Relaxed structures: Y2Sb

Films of Y2Sb were cut with (001), (010) or (110) faces. Each has the bulk's composition, and bare surfaces. The in-plane lattice was held at the bulk's, and all atoms relaxed.

Y2Sb (Pnma), relaxed in r2SCAN (VASP):
{"group": "Pnma", "cell": {"a": 8.151, "b": 4.367, "c": 9.641}, "sites": [["Sb", "4c", 0.2468, 0.25, 0.1378], ["Y", "4c", 0.04, 0.25, 0.837], ["Y", "4c", 0.1314, 0.25, 0.4363]]}

Y2Sb (Pnma), relaxed in PBEsol (VASP):
{"group": "Pnma", "cell": {"a": 7.987, "b": 4.302, "c": 9.588}, "sites": [["Sb", "4c", 0.2429, 0.25, 0.1351], ["Y", "4c", 0.0436, 0.25, 0.8335], ["Y", "4c", 0.1309, 0.25, 0.4341]]}

The (001) surface of Y2Sb (Pnma), 14.4 Å film, relaxed in r2SCAN (VASP):
18
Lattice="8.1508 0 0 0 4.3665 0 0 0 25.7788" pbc="T T F"
Sb 6.224 3.275 6.834
Y 0.192 1.092 6.853
Y 2.966 3.275 7.196
Y 5.152 1.092 8.624
Sb 2.108 1.092 9.391
Y 7.876 3.275 9.728
Y 3.727 3.275 11.317
Sb 6.073 1.092 11.526
Y 1.078 1.092 12.288
Y 7.073 3.275 13.491
Sb 2.078 3.275 14.253
Y 4.424 1.092 14.462
Y 0.275 1.092 16.051
Sb 6.043 3.275 16.388
Y 2.999 3.275 17.154
Y 5.184 1.092 18.583
Sb 1.927 1.092 18.945
Y 7.958 3.275 18.926

The (001) surface of Y2Sb (Pnma), 14.4 Å film, relaxed in PBEsol (VASP):
18
Lattice="7.9875 0 0 0 4.3017 0 0 0 25.7788" pbc="T T F"
Y 0.196 1.075 6.92
Sb 6.1 3.226 6.864
Y 2.904 3.226 7.218
Y 5.047 1.075 8.658
Sb 2.051 1.075 9.406
Y 7.687 3.226 9.778
Y 3.634 3.226 11.305
Sb 5.924 1.075 11.556
Y 1.053 1.075 12.275
Y 6.935 3.226 13.504
Sb 2.064 3.226 14.223
Y 4.354 1.075 14.474
Y 0.301 1.075 16.001
Sb 5.937 3.226 16.373
Y 2.941 3.226 17.121
Y 5.084 1.075 18.561
Sb 1.887 1.075 18.915
Y 7.791 3.226 18.859

The (010) surface of Y2Sb (Pnma), 8.6 Å film, relaxed in r2SCAN (VASP):
24
Lattice="9.6418 0 0 0 8.1508 0 0 0 19.4528" pbc="T T F"
Y 4.157 0.936 6.321
Y 0.663 5.011 6.321
Sb 1.336 2.005 6.492
Sb 3.485 6.08 6.492
Y 8.145 0.485 6.639
Y 6.318 4.56 6.639
Sb 6.084 2.077 8.486
Sb 8.379 6.153 8.486
Y 9.066 2.996 8.697
Y 3.224 3.76 8.685
Y 5.397 7.072 8.697
Y 1.597 7.835 8.685
Y 8.045 0.316 10.768
Y 4.245 1.079 10.756
Y 6.418 4.391 10.768
Y 0.576 5.154 10.756
Sb 1.263 1.998 10.967
Sb 3.558 6.073 10.967
Y 3.324 3.591 12.813
Y 1.497 7.666 12.813
Sb 6.157 2.07 12.961
Sb 8.306 6.146 12.961
Y 8.978 3.14 13.132
Y 5.484 7.215 13.132

The (010) surface of Y2Sb (Pnma), 8.6 Å film, relaxed in PBEsol (VASP):
24
Lattice="9.5883 0 0 0 7.9875 0 0 0 19.4528" pbc="T T F"
Y 4.126 0.981 6.357
Y 0.668 4.975 6.357
Sb 1.295 1.97 6.533
Sb 3.499 5.964 6.533
Y 8.086 0.486 6.68
Y 6.297 4.48 6.68
Sb 6.036 2.059 8.526
Sb 8.347 6.053 8.526
Y 8.991 2.953 8.702
Y 3.178 3.665 8.684
Y 5.392 6.946 8.702
Y 1.616 7.659 8.684
Y 7.972 0.329 10.769
Y 4.197 1.041 10.751
Y 6.411 4.323 10.769
Y 0.597 5.035 10.751
Sb 1.242 1.935 10.927
Sb 3.552 5.929 10.927
Y 3.292 3.508 12.773
Y 1.502 7.501 12.773
Sb 6.089 2.023 12.92
Sb 8.293 6.017 12.92
Y 8.92 3.012 13.096
Y 5.463 7.006 13.096

The (110) surface of Y2Sb (Pnma), 7.6 Å film, relaxed in r2SCAN (VASP):
24
Lattice="9.2467 0 0 0 9.6418 0 0 0 20.2455" pbc="T T F"
Y 8.64 4.251 6.762
Y 0.049 8.068 6.795
Sb 3.132 8.424 7.12
Sb 8.078 1.292 7.235
Y 2.471 5.461 7.463
Y 1.805 1.548 8.181
Y 5.313 0.479 8.384
Y 5.831 6.418 8.728
Sb 4.45 3.499 9.039
Sb 8.931 6.128 9.163
Y 8.127 9.077 9.79
Y 7.513 3.206 10.043
Y 2.307 8.027 10.203
Y 1.693 4.256 10.456
Sb 0.889 1.307 11.082
Sb 5.371 8.32 11.207
Y 3.989 1.598 11.518
Y 4.507 5.3 11.862
Y 8.015 6.369 12.065
Y 7.35 0.64 12.783
Sb 1.742 6.112 13.01
Sb 6.688 3.603 13.126
Y 0.524 3.247 13.45
Y 1.181 9.071 13.483

The (110) surface of Y2Sb (Pnma), 7.6 Å film, relaxed in PBEsol (VASP):
24
Lattice="9.0722 0 0 0 9.5883 0 0 0 20.2455" pbc="T T F"
Y 8.517 4.169 6.857
Y 0.113 8.015 6.866
Sb 3.117 8.392 7.209
Sb 7.963 1.237 7.307
Y 2.487 5.428 7.464
Y 1.823 1.571 8.197
Y 5.237 0.538 8.466
Y 5.653 6.453 8.68
Sb 4.41 3.508 9.068
Sb 8.728 6.079 9.17
Y 7.988 8.988 9.837
Y 7.403 3.153 10.042
Y 2.232 7.947 10.203
Y 1.647 4.193 10.408
Sb 0.907 1.284 11.076
Sb 5.225 8.302 11.178
Y 3.982 1.659 11.566
Y 4.398 5.332 11.78
Y 7.812 6.365 12.049
Y 7.149 0.634 12.782
Sb 1.672 6.031 12.938
Sb 6.518 3.598 13.036
Y 0.45 3.221 13.379
Y 1.118 8.963 13.389
